Crystal record: HfTiPtS6 (Cm)

HfTiPtS6 was derived from HfZrPtSe6 (Cm; itself made from PtSe2 by substitution) by replacing Se by S, then replacing Zr by Ti.

Our DFT code relaxed the cell in r2SCAN+rVV10, with our DFT code's soft PAW datasets, plane waves to 500 eV, Gaussian smearing of 0.02 eV. That geometry also served for the hybrid HSE06 (VASP). A copy was also relaxed with rVV10 (our DFT code).

Computing times, on virtual CPUs of a shared AMD EPYC server
Method | k-points | One run
r2SCAN+rVV10 (our DFT code) | 7×7×3 | 78 s on 1 CPU
r2SCAN+rVV10 (VASP) | 7×7×3 | not given
rVV10 (our DFT code) | 7×7×3 | 53 s on 1 CPU
r2SCAN (our DFT code) | 7×7×3 | 2.1 min on 1 CPU
HISS (our DFT code) | 4×4×2 | 77 s on 1 CPU
HSE06 (VASP) | 5×5×2 | not given
One run is the wall time to compute the 9-atom cell from scratch, at fixed geometry with those k-points, plus any analysis of its bands, orbitals and charges, which differs between methods. Semilocal runs correct the energies, forces and stresses of HSE06 (VASP) for a coarse k-mesh, and a single run's time leaves them out.

Spin-orbit coupling is left out of the properties listed below, though the crystal holds Pt. The formation energy's elemental references include the S8 molecule. The HSE06 k-mesh is coarse, which can put its gap about 0.1 eV off.

The crystal is monoclinic (Cm). Its primitive cell in JSON:
{"lattice_angstrom": [[6.6201, -1.7656, -0.1623], [6.6201, 1.7656, -0.1623], [-2.1736, 0.0, 7.8984]], "species": ["S", "S", "S", "S", "S", "S", "Ti", "Hf", "Pt"], "fractional": [[0.1935, 0.1935, 0.1249], [0.8179, 0.8179, 0.8622], [0.5204, 0.5204, 0.8229], [0.1448, 0.1448, 0.5366], [0.8623, 0.8623, 0.4781], [0.4676, 0.4676, 0.1885], [0.33, 0.33, 0.6596], [0.6621, 0.6621, 0.3186], [0.0014, 0.0014, 0.0085]]}

At 0 K, rVV10 finds it unstable, with imaginary vibration at the zone centre (down to 67i cm⁻¹).

Band gap (eV): r2SCAN+rVV10 gives 0.95, HSE06 gives 1.51, rVV10 gives 0.65
Formation energy (eV/atom): r2SCAN+rVV10 gives −1.281, rVV10 gives −1.155
Volume per atom (Å³): r2SCAN+rVV10 gives 20.38, rVV10 gives 20.74
Harmonic-mean hole mass (m_e): r2SCAN+rVV10 gives 1.04, rVV10 gives 0.94

In r2SCAN+rVV10 the gap is nearly direct; the valence edge is mainly S p; the conduction edge is mainly Ti d.